Relaxed structures: AuCuSn2

A uniaxial stress strained AuCuSn2 along [1-100]. Positive strain is tensile. The atoms and the rest of the lattice relaxed, so that the only stress is the imposed one.

AuCuSn2 (P-3m1), -3% uniaxial strain along [1-100], relaxed in PBE (VASP):
{"group": "C2/m", "cell": {"a": 7.241, "b": 4.401, "c": 5.351, "beta": 90.4}, "sites": [["Au", "2a", 0, 0, 0], ["Cu", "2c", 0, 0, 0.5], ["Sn", "4i", 0.1597, 0.5, 0.2716]]}

AuCuSn2 (P-3m1), -4.5% uniaxial strain along [1-100], relaxed in PBE (VASP):
{"group": "C2/m", "cell": {"a": 7.129, "b": 4.436, "c": 5.367, "beta": 90.63}, "sites": [["Au", "2a", 0, 0, 0], ["Cu", "2c", 0, 0, 0.5], ["Sn", "4i", 0.1567, 0.5, 0.2716]]}

AuCuSn2 (P-3m1), -4.5% uniaxial strain along [1-100], other dimensions held, relaxed in PBE (VASP):
{"group": "C2/m", "cell": {"a": 7.129, "b": 4.31, "c": 5.335, "beta": 90.0}, "sites": [["Au", "2a", 0, 0, 0], ["Cu", "2c", 0, 0, 0.5], ["Sn", "4i", 0.1602, 0.5, 0.2733]]}
